Relaxed structures: TiMo2Pt

In TiMo2Pt, every Ti atom was replaced by Nb, Ta or W. Each began in the structure of TiMo2Pt, and the atoms and the lattice relaxed within its symmetry.

WMo2Pt (P42/mmc), relaxed in PBEsol:
{"group": "P4_2/mmc", "cell": {"a": 4.947, "c": 5.006}, "sites": [["Mo", "4k", 0.2492, 0.5, 0.5], ["Pt", "2c", 0, 0.5, 0], ["W", "2e", 0, 0, 0.25]]}

WMo2Pt (P42/mmc), held on the lattice of TiMo2Pt, relaxed in r2SCAN:
{"group": "P4_2/mmc", "cell": {"a": 4.993, "c": 4.994}, "sites": [["Mo", "4k", 0.2497, 0.5, 0.5], ["Pt", "2c", 0, 0.5, 0], ["W", "2e", 0, 0, 0.25]]}

WMo2Pt (P42/mmc), held on the lattice of TiMo2Pt, relaxed in PBEsol:
{"group": "P4_2/mmc", "cell": {"a": 4.966, "c": 4.953}, "sites": [["Mo", "4k", 0.2499, 0.5, 0.5], ["Pt", "2c", 0, 0.5, 0], ["W", "2e", 0, 0, 0.25]]}
